Relaxed structures: SrLa4Te5

One point defect at a time was put into SrLa4Te5: Te vacancy (next to 2 La and 4 Sr); Te vacancy (next to 5 La and 1 Sr); Sr interstitial. The perfect cell has 30 atoms. Its lattice was held, and the atoms relaxed.

SrLa4Te5 (I4/mmm), relaxed in PBEsol:
{"group": "I4/mmm", "cell": {"a": 4.534, "c": 32.175}, "sites": [["La", "4e", 0, 0, 0.2005], ["La", "4e", 0, 0, 0.3986], ["Sr", "2a", 0, 0, 0], ["Te", "2b", 0, 0, 0.5], ["Te", "4e", 0, 0, 0.1004], ["Te", "4e", 0, 0, 0.2997]]}

A neutral Te vacancy (next to 2 La and 4 Sr) in SrLa4Te5 (I4/mmm), 30-atom cell, relaxed in r2SCAN:
{"group": "Fmmm", "cell": {"a": 6.515, "b": 19.546, "c": 32.727}, "sites": [["La", "8i", 0, 0, 0.1999], ["La", "8i", 0, 0, 0.3964], ["La", "16m", 0, 0.1663, 0.3], ["La", "16m", 0, 0.1669, 0.1016], ["Sr", "4a", 0, 0, 0], ["Sr", "8h", 0, 0.1595, 0.5], ["Te", "8h", 0, 0.1691, 0], ["Te", "8i", 0, 0, 0.1], ["Te", "8i", 0, 0, 0.299], ["Te", "16m", 0, 0.1664, 0.4], ["Te", "16m", 0, 0.1669, 0.2006]]}

A neutral Te vacancy (next to 2 La and 4 Sr) in SrLa4Te5 (I4/mmm), 30-atom cell, relaxed in PBEsol:
{"group": "Fmmm", "cell": {"a": 6.413, "b": 19.238, "c": 32.175}, "sites": [["La", "8i", 0, 0, 0.1999], ["La", "8i", 0, 0, 0.3964], ["La", "16m", 0, 0.1664, 0.3], ["La", "16m", 0, 0.1668, 0.1013], ["Sr", "4a", 0, 0, 0], ["Sr", "8h", 0, 0.1591, 0.5], ["Te", "8h", 0, 0.1697, 0], ["Te", "8i", 0, 0, 0.1001], ["Te", "8i", 0, 0, 0.299], ["Te", "16m", 0, 0.1665, 0.3999], ["Te", "16m", 0, 0.1668, 0.2005]]}

A neutral Te vacancy (next to 5 La and 1 Sr) in SrLa4Te5 (I4/mmm), 30-atom cell, relaxed in r2SCAN:
29
Lattice="4.6071 4.6071 0 4.6071 -9.2142 0 2.3036 2.3036 -16.3635" pbc="T T T"
Sr 6.911 -2.304 -16.36
Te 4.605 0.002 -16.356
Te 9.217 -0.002 -16.356
Sr 6.91 2.304 -16.36
Te 4.607 4.607 -16.351
Sr 2.304 2.304 -16.214
Te 6.915 -2.308 -13.089
Te 6.906 2.308 -13.089
La 4.63 -0.023 -13.027
La 9.192 0.023 -13.027
La 4.607 4.607 -13.021
La 2.304 2.304 -9.892
Te 4.601 -4.601 -9.806
La 6.921 -2.314 -9.836
Te 4.613 -0.006 -9.806
La 6.9 2.314 -9.836
Te 4.607 4.607 -9.805
La 4.611 -4.611 -6.571
Te 6.909 -2.302 -6.566
La 4.603 0.004 -6.571
Te 2.304 2.304 -6.625
Te 6.912 2.302 -6.566
La 4.607 4.607 -6.545
Te 4.606 -4.606 -3.289
La 2.299 -2.299 -3.32
La 6.915 -2.308 -3.32
Te 4.608 -0.001 -3.289
La 2.304 2.304 -3.349
Te 4.607 4.607 -3.22

A neutral Te vacancy (next to 5 La and 1 Sr) in SrLa4Te5 (I4/mmm), 30-atom cell, relaxed in PBEsol:
29
Lattice="4.5345 4.5345 0 4.5345 -9.0689 0 2.2672 2.2672 -16.0877" pbc="T T T"
Te 4.532 0.002 -16.083
Te 9.071 -0.002 -16.083
Te 4.534 4.534 -16.082
Sr 2.267 2.267 -15.928
Te 6.806 -2.272 -12.868
Te 6.797 2.272 -12.868
La 4.559 -0.024 -12.825
La 9.045 0.024 -12.825
La 4.534 4.534 -12.823
La 6.808 -2.273 -9.666
La 2.267 2.267 -9.704
La 6.796 2.273 -9.666
Te 4.532 -4.532 -9.649
Te 4.537 -0.002 -9.649
Te 4.534 4.534 -9.646
La 4.538 -4.538 -6.462
Te 6.801 -2.266 -6.452
La 4.531 0.003 -6.462
Te 2.267 2.267 -6.51
Te 6.803 2.266 -6.452
La 4.534 4.534 -6.431
La 2.265 -2.265 -3.254
La 6.804 -2.27 -3.254
La 2.267 2.267 -3.284
Te 4.534 -4.534 -3.236
Te 4.535 -0.001 -3.236
Te 4.534 4.534 -3.156
Sr 4.534 -4.534 0.002
Sr 4.535 -0.001 0.002

A neutral Sr interstitial in SrLa4Te5 (I4/mmm), 30-atom cell, relaxed in r2SCAN:
31
Lattice="4.6071 4.6071 0 4.6071 -9.2142 0 2.3036 2.3036 -16.3635" pbc="T T T"
Sr 6.911 -2.304 -16.339
Te 9.134 -4.602 -16.15
Te 4.687 -0.005 -16.15
Sr 11.267 -2.331 -16.106
Sr 7.161 2.331 -16.106
Te 6.911 -2.304 -13.088
La 9.214 0 -12.986
Te 2.303 2.294 -13.014
Te 6.911 2.313 -13.014
La 9.197 -4.599 -12.901
La 4.624 -0.008 -12.901
La 6.899 -6.919 -9.86
La 6.911 -2.304 -9.862
La 6.922 2.312 -9.86
Te 4.607 -4.607 -9.76
Te 9.205 -4.614 -9.755
Te 4.616 0.007 -9.755
Te 2.281 2.256 -6.735
Te 6.933 2.351 -6.735
La 9.163 -4.624 -6.585
Te 6.911 -2.304 -6.641
La 4.658 0.017 -6.585
La 4.607 -4.607 -6.482
La 6.826 -6.719 -3.686
La 2.389 -2.495 -3.686
Te 9.121 -4.612 -3.375
La 6.911 -2.304 -3.432
Te 4.7 0.005 -3.375
Te 4.607 -4.607 -3.227
Sr 2.304 0 -1.651
Te 6.911 -2.304 -0.032

A neutral Sr interstitial in SrLa4Te5 (I4/mmm), 30-atom cell, relaxed in PBEsol:
31
Lattice="4.5345 4.5345 0 4.5345 -9.0689 0 2.2672 2.2672 -16.0877" pbc="T T T"
Sr 6.802 -2.267 -16.075
Te 8.984 -4.513 -15.882
Sr 11.106 -2.298 -15.861
Te 4.619 -0.021 -15.882
Sr 7.032 2.298 -15.861
Te 6.802 -2.267 -12.864
La 9.069 0 -12.791
Te 2.268 2.258 -12.8
Te 6.801 2.276 -12.8
La 9.055 -4.529 -12.699
La 4.548 -0.005 -12.699
La 6.793 -6.808 -9.683
La 6.802 -2.267 -9.676
La 6.81 2.273 -9.683
Te 4.534 -4.534 -9.614
Te 4.54 0.005 -9.599
Te 4.529 4.529 -9.599
Te 2.249 2.232 -6.6
Te 6.82 2.302 -6.6
La 9.034 -4.549 -6.484
Te 6.802 -2.267 -6.499
La 4.57 0.015 -6.484
La 4.534 -4.534 -6.408
La 6.726 -6.653 -3.577
La 2.343 -2.416 -3.577
Te 8.966 -4.546 -3.328
La 6.802 -2.267 -3.331
Te 4.638 0.011 -3.328
Te 4.534 -4.534 -3.195
Sr 2.267 0 -1.614
Te 6.802 -2.267 -0.026
